Relaxed structures: PuSb

The amount of W in PuSb was varied, by putting it in place of one Pu atom in cells of 32, 16 and 8 atoms. In each cell the atoms and the lattice relaxed.

PuSb (Fm-3m), spin-polarized, relaxed in AM05 (VASP):
{"group": "Fm-3m", "cell": {"a": 6.13}, "sites": [["Pu", "4a", 0, 0, 0], ["Sb", "4b", 0, 0, 0.5]]}

W substituting for Pu in PuSb (Fm-3m), 6.25% W, spin-polarized, relaxed in PBEsol (our DFT code):
{"group": "Im-3m", "cell": {"a": 12.223}, "sites": [["Pu", "6b", 0, 0, 0.5], ["Pu", "24h", 0, 0.2494, 0.2494], ["Sb", "8c", 0.25, 0.25, 0.25], ["Sb", "12d", 0, 0.25, 0.5], ["Sb", "12e", 0, 0, 0.2336], ["W", "2a", 0, 0, 0]]}

W substituting for Pu in PuSb (Fm-3m), 6.25% W, spin-polarized, relaxed in r2SCAN (our DFT code):
{"group": "Im-3m", "cell": {"a": 12.573}, "sites": [["Pu", "6b", 0, 0, 0.5], ["Pu", "24h", 0, 0.2491, 0.2491], ["Sb", "8c", 0.25, 0.25, 0.25], ["Sb", "12d", 0, 0.25, 0.5], ["Sb", "12e", 0, 0, 0.2338], ["W", "2a", 0, 0, 0]]}

W substituting for Pu in PuSb (Fm-3m), 12.5% W, spin-polarized, relaxed in PBEsol (our DFT code):
{"group": "Fm-3m", "cell": {"a": 12.119}, "sites": [["Pu", "4b", 0, 0, 0.5], ["Pu", "24d", 0, 0.25, 0.25], ["Sb", "8c", 0.25, 0.25, 0.25], ["Sb", "24e", 0, 0, 0.2346], ["W", "4a", 0, 0, 0]]}

W substituting for Pu in PuSb (Fm-3m), 25% W, spin-polarized, relaxed in PBEsol (our DFT code):
{"group": "Pm-3m", "cell": {"a": 5.957}, "sites": [["Pu", "3c", 0, 0.5, 0.5], ["Sb", "1b", 0.5, 0.5, 0.5], ["Sb", "3d", 0, 0, 0.5], ["W", "1a", 0, 0, 0]]}

W substituting for Pu in PuSb (Fm-3m), 25% W, spin-polarized, relaxed in AM05 (VASP):
{"group": "Pm-3m", "cell": {"a": 5.932}, "sites": [["Pu", "3c", 0, 0.5, 0.5], ["Sb", "1b", 0.5, 0.5, 0.5], ["Sb", "3d", 0, 0, 0.5], ["W", "1a", 0, 0, 0]]}

W substituting for Pu in PuSb (Fm-3m), 25% W, spin-polarized, relaxed in r2SCAN (our DFT code):
{"group": "Pm-3m", "cell": {"a": 6.152}, "sites": [["Pu", "3c", 0, 0.5, 0.5], ["Sb", "1b", 0.5, 0.5, 0.5], ["Sb", "3d", 0, 0, 0.5], ["W", "1a", 0, 0, 0]]}

W substituting for Pu in PuSb (Fm-3m), 25% W, spin-polarized, relaxed in HSE06 (our DFT code):
{"group": "Pm-3m", "cell": {"a": 6.16}, "sites": [["Pu", "3c", 0, 0.5, 0.5], ["Sb", "1b", 0.5, 0.5, 0.5], ["Sb", "3d", 0, 0, 0.5], ["W", "1a", 0, 0, 0]]}
